Relaxed structures: GaAlP2

In GaAlP2, every P atom was replaced by N, As or Sb. Each began in the structure of GaAlP2, and the atoms and the lattice relaxed within its symmetry.

GaAlP2 (I-42d), relaxed in PBEsol (VASP):
{"group": "I-42d", "cell": {"a": 5.455, "c": 10.913}, "sites": [["Al", "4b", 0, 0, 0.5], ["Ga", "4a", 0, 0, 0], ["P", "8d", 0.2488, 0.75, 0.125]]}

GaAlAs2 (I-42d), relaxed in PBEsol (VASP):
{"group": "I-42d", "cell": {"a": 5.673, "c": 11.351}, "sites": [["Al", "4b", 0, 0, 0.5], ["As", "8d", 0.2494, 0.75, 0.125], ["Ga", "4a", 0, 0, 0]]}

GaAlAs2 (I-42d), held on the lattice of GaAlP2, relaxed in PBEsol (VASP):
{"group": "I-42d", "cell": {"a": 5.455, "c": 10.913}, "sites": [["Al", "4b", 0, 0, 0.5], ["As", "8d", 0.2492, 0.75, 0.125], ["Ga", "4a", 0, 0, 0]]}
